Orthorhombic Ta4RuAl11 from first principles

This crystal was built from Ta4NiAl11 (C222; itself made from TaAl3 by substitution) by replacing Ni by Ru.

Method
VASP relaxed the cell in LDA, with PBE PAW potentials (Al, Ru_pv, Ta_pv), a 450 eV cutoff, Gaussian smearing of 0.1 eV. A copy was also relaxed with the machine-learned potential MACE-MPA-0.

Computing times, on virtual CPUs of a shared server
Method | k-points | One run
LDA (VASP) | 7×7×3 | 86 s on 6 CPUs
LAK (VASP) | 7×7×3 | 6.3 min on 12 CPUs
MACE-MPA-0 | n/a | under 1 s on 1 CPU
One run is the wall time to compute the 16-atom cell from scratch, at fixed geometry with those k-points, plus any analysis of its bands, orbitals and charges, which differs between methods.

The density of states is a broadened average over interpolated bands, and can be 20% or more from the value at the Fermi level itself.

Structure
Orthorhombic, C222 (No. 21), with a = 5.371 Å, b = 8.388 Å, c = 10.792 Å
Al 4k (1/4, 1/4, 0.1246), 2a (0, 0, 0), 2b (0, 1/2, 0), 4j (0, 1/2, 0.2535), 4i (0, 0, 0.2481), 4k (1/4, 1/4, 0.6215), 2d (0, 0, 1/2)
Ru 2c (0, 1/2, 1/2)
Ta 4k (1/4, 3/4, 0.1247), 4k (1/4, 1/4, 0.3730)

Properties
Formation energy (eV/atom): LDA gives −0.302, MACE-MPA-0 gives −0.337
Volume per atom (Å³): LDA gives 15.19, MACE-MPA-0 gives 15.42
Bulk modulus (GPa): MACE-MPA-0 gives 173
Density of states within 0.4 eV of E_F (states/eV per atom): LDA gives 0.41

It has no band gap in LDA, and the states at the Fermi level are mainly Ta d and Ru d.

Stability
At 0 K, MACE-MPA-0 finds no imaginary vibration in a supercell of 64 atoms.